Relaxed structures: Cd6Hg4Zn2SbSe11

A second Sb atom was put on Se sites at different distances from the first, in Sb-doped Cd3Hg2ZnSe6. All runs used one cell of 24 atoms, in which the atoms and the lattice relaxed.

Cd6Hg4Zn2SbSe11 (Cm), spin-polarized, relaxed in r2SCAN:
{"group": "Cm", "cell": {"a": 14.864, "b": 8.55, "c": 13.004, "beta": 124.63}, "sites": [["Cd", "2a", 0.0002, 0.5, 0.6848], ["Cd", "2a", 0.0036, 0, 0.001], ["Cd", "2a", 0.0059, 0.5, 0.0031], ["Cd", "2a", 0.0094, 0, 0.6747], ["Cd", "2a", 0.4844, 0, 0.3025], ["Cd", "2a", 0.4962, 0.5, 0.3277], ["Hg", "4b", 0.2472, 0.2638, 0.6762], ["Hg", "4b", 0.2585, 0.247, 0.3415], ["Sb", "2a", 0.1018, 0.5, 0.56], ["Se", "2a", 0.1239, 0, 0.577], ["Se", "2a", 0.1262, 0, 0.2496], ["Se", "2a", 0.13, 0.5, 0.2488], ["Se", "2a", 0.1388, 0, 0.9251], ["Se", "2a", 0.1401, 0.5, 0.9286], ["Se", "4b", 0.3631, 0.2548, 0.2271], ["Se", "4b", 0.3737, 0.248, 0.9259], ["Se", "4b", 0.3776, 0.2529, 0.5905], ["Zn", "4b", 0.2496, 0.2498, 0.9974]]}

Cd6Hg4Zn2SbSe11 (Cm), spin-polarized, relaxed in PBEsol:
{"group": "Cm", "cell": {"a": 14.739, "b": 8.486, "c": 12.9, "beta": 124.63}, "sites": [["Cd", "2a", 0.0013, 0.5, 0.6857], ["Cd", "2a", 0.003, 0, 0.0009], ["Cd", "2a", 0.0053, 0.5, 0.004], ["Cd", "2a", 0.0087, 0, 0.6744], ["Cd", "2a", 0.4848, 0, 0.3047], ["Cd", "2a", 0.4962, 0.5, 0.328], ["Hg", "4b", 0.2489, 0.261, 0.6759], ["Hg", "4b", 0.2578, 0.2471, 0.3398], ["Sb", "2a", 0.1037, 0.5, 0.5618], ["Se", "2a", 0.1239, 0, 0.5773], ["Se", "2a", 0.1259, 0, 0.2495], ["Se", "2a", 0.1299, 0.5, 0.2498], ["Se", "2a", 0.1378, 0, 0.9248], ["Se", "2a", 0.1396, 0.5, 0.9294], ["Se", "4b", 0.3634, 0.2546, 0.2275], ["Se", "4b", 0.3733, 0.248, 0.9254], ["Se", "4b", 0.3776, 0.252, 0.5894], ["Zn", "4b", 0.2489, 0.2496, 0.9969]]}

Cd3Hg2ZnSbSe5 (P1), close pair, relaxed in r2SCAN:
24
Lattice="-0.1892 8.5801 0.1009 -7.32 -4.1273 -0.101 0.1453 -4.1651 10.7693" pbc="T T T"
Cd -3.791 -2.151 0.107
Se -7.303 -4.254 2.296
Se -0.104 4.288 2.501
Se -3.739 2.266 2.557
Se -3.734 -2.103 2.721
Cd -6.304 -2.061 3.327
Hg -2.526 0.122 3.534
Cd -6.204 2.279 3.496
Hg -2.488 4.35 3.699
Sb -6.786 -2.059 6.084
Sb -1.647 0.17 6.11
Se -6.055 2.056 6.171
Se -2.601 -3.955 6.279
Hg -5.24 -4 7.134
Cd -0.894 -2.213 7.373
Hg -3.983 0.876 7.363
Cd -1.55 2.86 7.802
Se -4.994 0.169 9.8
Se -4.933 -4.173 9.868
Se -1.006 -2.121 10.014
Se -1.21 2.217 10.261
Zn -7.255 -4.093 10.7
Cd -3.635 -1.982 10.666
Zn -7.319 0.217 10.752

Cd3Hg2ZnSbSe5 (P1), close pair, relaxed in PBEsol:
24
Lattice="-0.1733 8.4842 0.0789 -7.2742 -4.0936 -0.0869 0.1328 -4.1451 10.6741" pbc="T T T"
Cd -3.781 -2.127 0.116
Se -7.24 -4.211 2.292
Se -3.712 2.226 2.533
Se -0.102 4.24 2.47
Se -3.713 -2.09 2.711
Cd -6.259 -2.038 3.341
Hg -2.475 0.105 3.462
Cd -6.156 2.233 3.467
Hg -2.463 4.288 3.653
Sb -1.585 0.166 6.031
Sb -6.694 -1.998 6.076
Se -6.013 1.971 6.113
Se -2.605 -3.923 6.22
Hg -5.225 -4.035 7.053
Cd -0.905 -2.211 7.311
Hg -3.931 0.821 7.306
Cd -1.598 2.761 7.705
Se -4.96 0.13 9.698
Se -4.918 -4.161 9.766
Se -1.02 -2.117 9.926
Se -1.217 2.174 10.163
Zn -7.224 -4.071 10.6
Cd -3.625 -2 10.57
Zn -7.276 0.186 10.633

Cd3Hg2ZnSbSe5 (P1), middle pair, relaxed in r2SCAN:
24
Lattice="0.018 8.7033 -0.3026 -7.6023 -4.3659 0.3059 -0.2507 -4.7303 10.4129" pbc="T T T"
Zn -0.051 4.239 -0.092
Se -0.064 4.303 2.366
Se -3.817 -2.448 2.614
Se -3.82 1.983 2.576
Se -7.502 -4.291 2.773
Hg -2.462 -0.252 3.17
Cd -6.361 2.162 3.301
Hg -2.495 4.14 3.473
Cd -6.199 -2.042 3.649
Se -2.242 -0.227 5.937
Se -6.556 1.98 5.954
Se -2.93 4.121 6.066
Sb -6.485 -1.931 6.578
Hg -4.631 0.345 6.607
Cd -1.523 2.12 7.04
Cd -1.437 -2.551 7.067
Hg -5.7 -4.405 7.179
Sb -5.607 -0.777 9.165
Se -1.448 -2.642 9.7
Se -1.49 1.69 9.655
Se -5.552 -4.959 9.848
Cd -4.138 1.547 9.999
Zn -0.318 3.917 10.105
Cd -4.063 -2.777 10.331

Cd3Hg2ZnSbSe5 (P1), middle pair, relaxed in PBEsol:
24
Lattice="0.0101 8.6274 -0.2928 -7.5325 -4.321 0.2974 -0.2412 -4.6802 10.3249" pbc="T T T"
Zn -0.049 4.216 -0.092
Zn -0.109 -0.047 0.004
Se -0.08 4.265 2.353
Se -3.784 -2.391 2.564
Se -3.789 1.981 2.553
Se -7.429 -4.25 2.753
Hg -2.439 -0.217 3.178
Cd -6.311 2.139 3.281
Hg -2.517 4.151 3.415
Cd -6.144 -2.017 3.614
Se -2.204 -0.219 5.891
Se -6.464 1.968 5.91
Se -2.908 4.11 6.007
Sb -6.456 -1.912 6.499
Hg -4.584 0.301 6.619
Cd -1.378 -2.529 6.989
Cd -1.541 2.115 6.993
Hg -5.596 -4.354 7.115
Sb -5.574 -0.793 9.108
Se -1.425 -2.601 9.606
Se -1.485 1.688 9.584
Se -5.485 -4.901 9.754
Cd -4.119 1.52 9.89
Cd -4 -2.753 10.248

Cd3Hg2ZnSbSe5 (Cm), far pair, relaxed in r2SCAN:
{"group": "Cm", "cell": {"a": 14.864, "b": 8.532, "c": 13.109, "beta": 124.14}, "sites": [["Cd", "2a", 0.0056, 0.5, 0.688], ["Cd", "2a", 0.0085, 0.5, 0.0064], ["Cd", "2a", 0.0162, 0, 0.6798], ["Cd", "2a", 0.4855, 0, 0.3009], ["Cd", "2a", 0.488, 0.5, 0.3327], ["Cd", "2a", 0.4957, 0.5, 0.9827], ["Hg", "4b", 0.2462, 0.2653, 0.6734], ["Hg", "4b", 0.2583, 0.2366, 0.3518], ["Sb", "2a", 0.1012, 0.5, 0.5569], ["Sb", "2a", 0.1141, 0, 0.2372], ["Se", "2a", 0.1236, 0, 0.5758], ["Se", "2a", 0.1341, 0.5, 0.2507], ["Se", "2a", 0.1418, 0.5, 0.9297], ["Se", "2a", 0.1424, 0, 0.9243], ["Se", "4b", 0.3603, 0.2522, 0.2271], ["Se", "4b", 0.3709, 0.2438, 0.9197], ["Se", "4b", 0.3835, 0.2549, 0.5965], ["Zn", "4b", 0.2524, 0.2511, 0.999]]}

Cd3Hg2ZnSbSe5 (Cm), far pair, relaxed in PBEsol:
{"group": "Cm", "cell": {"a": 14.745, "b": 8.46, "c": 13.008, "beta": 124.15}, "sites": [["Cd", "2a", 0.0061, 0.5, 0.6885], ["Cd", "2a", 0.0074, 0.5, 0.0069], ["Cd", "2a", 0.0151, 0, 0.6807], ["Cd", "2a", 0.4865, 0, 0.3033], ["Cd", "2a", 0.4892, 0.5, 0.3346], ["Cd", "2a", 0.495, 0.5, 0.984], ["Hg", "4b", 0.2476, 0.2623, 0.6724], ["Hg", "4b", 0.259, 0.2387, 0.3491], ["Sb", "2a", 0.1024, 0.5, 0.5584], ["Sb", "2a", 0.1141, 0, 0.2381], ["Se", "2a", 0.1232, 0, 0.5771], ["Se", "2a", 0.1338, 0.5, 0.251], ["Se", "2a", 0.1408, 0.5, 0.9301], ["Se", "2a", 0.1414, 0, 0.925], ["Se", "4b", 0.3612, 0.2524, 0.2276], ["Se", "4b", 0.3701, 0.2438, 0.919], ["Se", "4b", 0.383, 0.2541, 0.5946], ["Zn", "4b", 0.2516, 0.251, 0.9985]]}
